Relaxed structures: RuCu2Al3

Films of RuCu2Al3 were cut with (110) or (101) faces. Each has the bulk's composition, and bare surfaces. Indices refer to the conventional cell of the ordered crystal (P4/mmm). On the cubic axes of the simpler crystal in which Cu and Ru aren't told apart, (110) is of the type {110} and (101) is of the type {310}. The in-plane lattice was held at the bulk's, and all atoms relaxed.

RuCu2Al3 (P4/mmm), relaxed in r2SCAN+rVV10:
{"group": "P4/mmm", "cell": {"a": 3.005, "c": 8.636}, "sites": [["Al", "1d", 0.5, 0.5, 0.5], ["Al", "2h", 0.5, 0.5, 0.1601], ["Cu", "2g", 0, 0, 0.3327], ["Ru", "1a", 0, 0, 0]]}

The (110) surface of RuCu2Al3 (P4/mmm), 12.8 Å film, relaxed in r2SCAN:
36
Lattice="8.6594 0 0 0 4.2588 0 0 0 23.6416" pbc="T T F"
Al 1.44 0 6.493
Al 4.33 0 6.517
Al 7.219 0 6.493
Ru 0 2.129 6.463
Cu 2.883 2.129 6.461
Cu 5.777 2.129 6.461
Al 1.38 2.129 8.548
Al 4.33 2.129 8.527
Al 7.279 2.129 8.548
Ru 0 0 8.633
Cu 2.883 0 8.746
Cu 5.777 0 8.746
Ru 0 2.129 10.732
Cu 2.886 2.129 10.655
Cu 5.774 2.129 10.655
Al 1.384 0 10.789
Al 4.33 0 10.839
Al 7.275 0 10.789
Al 4.33 2.129 12.802
Ru 0 0 12.909
Al 1.384 2.129 12.852
Al 7.275 2.129 12.852
Cu 2.886 0 12.986
Cu 5.774 0 12.986
Cu 2.883 2.129 14.896
Cu 5.777 2.129 14.896
Ru 0 2.129 15.008
Al 1.38 0 15.093
Al 4.33 0 15.114
Al 7.279 0 15.093
Al 1.44 2.129 17.148
Al 4.33 2.129 17.124
Al 7.219 2.129 17.148
Ru 0 0 17.179
Cu 2.883 0 17.181
Cu 5.777 0 17.181

The (110) surface of RuCu2Al3 (P4/mmm), 12.8 Å film, relaxed in PBEsol:
36
Lattice="8.6247 0 0 0 4.2569 0 0 0 23.6416" pbc="T T F"
Al 1.429 0 6.483
Al 4.312 0 6.501
Al 7.195 0 6.483
Ru 0 2.128 6.477
Cu 2.866 2.128 6.453
Cu 5.759 2.128 6.453
Al 4.312 2.128 8.52
Ru 0 0 8.64
Al 1.381 2.128 8.553
Al 7.244 2.128 8.553
Cu 2.874 0 8.747
Cu 5.751 0 8.747
Cu 2.877 2.128 10.649
Cu 5.748 2.128 10.649
Ru 0 2.128 10.731
Al 1.384 0 10.792
Al 4.312 0 10.843
Al 7.241 0 10.792
Al 1.384 2.128 12.85
Al 4.312 2.128 12.799
Al 7.241 2.128 12.85
Ru 0 0 12.91
Cu 2.877 0 12.993
Cu 5.748 0 12.993
Cu 2.874 2.128 14.894
Cu 5.751 2.128 14.894
Ru 0 2.128 15.002
Al 1.381 0 15.089
Al 4.312 0 15.122
Al 7.244 0 15.089
Al 4.312 2.128 17.141
Ru 0 0 17.165
Cu 2.866 0 17.189
Cu 5.759 0 17.189
Al 1.429 2.128 17.159
Al 7.195 2.128 17.159

The (110) surface of RuCu2Al3 (P4/mmm), 12.8 Å film, relaxed in r2SCAN+rVV10:
36
Lattice="8.6373 0 0 0 4.2492 0 0 0 23.6416" pbc="T T F"
Al 1.438 0 6.497
Al 4.319 0 6.521
Al 7.2 0 6.497
Ru 0 2.125 6.472
Cu 2.878 2.125 6.477
Cu 5.76 2.125 6.477
Al 4.319 2.125 8.54
Ru 0 0 8.639
Al 1.379 2.125 8.557
Al 7.258 2.125 8.557
Cu 2.874 0 8.748
Cu 5.763 0 8.748
Ru 0 2.125 10.734
Cu 2.877 2.125 10.663
Cu 5.76 2.125 10.663
Al 1.383 0 10.79
Al 4.319 0 10.837
Al 7.254 0 10.79
Al 4.319 2.125 12.804
Ru 0 0 12.907
Al 1.383 2.125 12.851
Al 7.254 2.125 12.851
Cu 2.877 0 12.979
Cu 5.76 0 12.979
Cu 2.874 2.125 14.894
Cu 5.763 2.125 14.894
Ru 0 2.125 15.003
Al 1.379 0 15.085
Al 4.319 0 15.101
Al 7.258 0 15.085
Al 1.438 2.125 17.144
Al 4.319 2.125 17.121
Al 7.2 2.125 17.144
Ru 0 0 17.17
Cu 2.878 0 17.165
Cu 5.76 0 17.165

The (101) surface of RuCu2Al3 (P4/mmm), 14.2 Å film, relaxed in r2SCAN:
30
Lattice="9.1681 0 0 0 3.0114 0 0 0 26.2986" pbc="T T F"
Al 0.748 1.506 6.645
Cu 5.432 0 6.742
Al 3.542 1.506 7.385
Ru 8.162 0 7.464
Al 6.356 1.506 8.435
Cu 1.747 0 8.468
Al 8.956 1.506 9.3
Cu 4.411 0 9.411
Ru 7.175 0 10.314
Al 2.584 1.506 10.329
Cu 0.722 0 11.225
Al 5.371 1.506 11.274
Cu 3.465 0 12.196
Al 7.993 1.506 12.184
Ru 6.183 0 13.149
Al 1.599 1.506 13.149
Cu 8.901 0 14.102
Al 4.374 1.506 14.115
Al 6.996 1.506 15.024
Cu 2.476 0 15.073
Ru 5.191 0 15.984
Al 0.614 1.506 15.969
Cu 7.956 0 16.888
Al 3.41 1.506 16.998
Cu 1.451 0 17.83
Al 6.011 1.506 17.864
Ru 4.204 0 18.834
Al 8.824 1.506 18.913
Cu 6.935 0 19.556
Al 2.451 1.506 19.653

The (101) surface of RuCu2Al3 (P4/mmm), 14.2 Å film, relaxed in PBEsol:
30
Lattice="9.1349 0 0 0 3.0101 0 0 0 26.2986" pbc="T T F"
Al 0.755 1.505 6.638
Cu 5.446 0 6.745
Al 3.539 1.505 7.353
Ru 8.144 0 7.478
Al 6.343 1.505 8.443
Cu 1.757 0 8.47
Al 8.943 1.505 9.311
Cu 4.399 0 9.397
Ru 7.158 0 10.322
Al 2.582 1.505 10.328
Cu 0.726 0 11.23
Al 5.35 1.505 11.271
Cu 3.454 0 12.194
Al 7.971 1.505 12.19
Ru 6.161 0 13.149
Al 1.593 1.505 13.149
Cu 8.868 0 14.104
Al 4.351 1.505 14.109
Al 6.971 1.505 15.028
Cu 2.461 0 15.068
Ru 5.164 0 15.976
Al 0.605 1.505 15.971
Cu 7.923 0 16.901
Al 3.379 1.505 16.988
Cu 1.43 0 17.828
Al 5.979 1.505 17.856
Ru 4.178 0 18.82
Al 8.783 1.505 18.945
Cu 6.876 0 19.554
Al 2.432 1.505 19.66

The (101) surface of RuCu2Al3 (P4/mmm), 14.2 Å film, relaxed in r2SCAN+rVV10:
30
Lattice="9.145 0 0 0 3.0046 0 0 0 26.2986" pbc="T T F"
Al 0.75 1.502 6.649
Cu 5.43 0 6.749
Al 3.537 1.502 7.388
Ru 8.142 0 7.474
Al 6.338 1.502 8.446
Cu 1.744 0 8.478
Al 8.939 1.502 9.309
Cu 4.4 0 9.415
Ru 7.159 0 10.321
Al 2.579 1.502 10.334
Cu 0.721 0 11.23
Al 5.355 1.502 11.277
Cu 3.457 0 12.198
Al 7.976 1.502 12.188
Ru 6.168 0 13.149
Al 1.595 1.502 13.149
Cu 8.878 0 14.101
Al 4.359 1.502 14.111
Al 6.98 1.502 15.022
Cu 2.469 0 15.069
Ru 5.176 0 15.978
Al 0.612 1.502 15.964
Cu 7.935 0 16.884
Al 3.396 1.502 16.99
Cu 1.446 0 17.82
Al 5.997 1.502 17.852
Ru 4.194 0 18.824
Al 8.799 1.502 18.91
Cu 6.905 0 19.55
Al 2.44 1.502 19.65
